Crystal record: SnCoZr2Ge3 (Cmcm)

The starting structure is that of Zr2CuGe4 (Cmcm), with Cu replaced by Co, and the Ge on one of its sites replaced by Sn.

Method
VASP relaxed the atoms and the lattice in PBE, with PBE PAW potentials (Co, Ge_d, Zr_sv, Sn_d), a 520 eV cutoff, Gaussian smearing of 0.1 eV and 7×7×7 k-points along the computed cell's own vectors. The spins are collinear and spin–orbit coupling is left out, so no moment has an orbital part. An atom's moment is the part within a sphere round it, so the atoms' moments needn't add up to the cell's.

Computing times, on virtual CPUs of a shared server
Method | k-points | Work | Runs | Total CPU time
PBE (VASP) | 7×7×7 | 1 cell of 14 atoms, relaxed | 6 | 14 h
A total includes any relaxation, mostly from another method's geometry, and further runs for band edges, spin states, other properties or references, whose cells and meshes can differ.

The PBE formation energy is against the pure elements, each relaxed by the same method, and has no fitted corrections. In a test on known compounds, such values lay typically 0.05 eV per atom from measured enthalpies, and over 0.18 in one case of ten. It doesn't show whether the crystal is stable against other compounds.

Structure
The crystal is orthorhombic, Cmcm (No. 63), with a = 3.952 Å, b = 33.010 Å, c = 3.923 Å. These and the sites are of the conventional cell, and the computed one has 14 atoms.

Element | Site | Position | Spin moment in PBE (μB)
Co | 4c | 0, 0.2502, 1/4 | 0.00
Ge | 4c | 0, 0.1122, 1/4 | 0.00
Ge | 4c | 0, 0.5279, 1/4 | 0.00
Ge | 4c | 0, 0.3878, 1/4 | 0.00
Zr | 4c | 0, 0.6780, 1/4 | 0.00
Zr | 4c | 0, 0.0461, 3/4 | 0.00
Sn | 4c | 0, 0.2026, 3/4 | 0.00

Results
Property | Method and value
Net spin moment of the 14-atom cell | PBE gives 0.00 μB
Formation energy | PBE gives −0.423 eV/atom
Volume | PBE gives 18.27 Å³ per atom

In PBE the state given has no atom with a moment of 0.1 μB or more, and no gap or one of under 0.1 eV. Its spins started with sizes of 2.5 μB on Co. The crystal was first relaxed from a start with parallel spins, and two other patterns of signs were then tried at that geometry. Both ended with much the same moments as the first. An order that wasn't tried may lie lower. The relaxation kept the symmetry of the atoms and their starting spins. Any distortions of under 0.02 Å were then averaged out.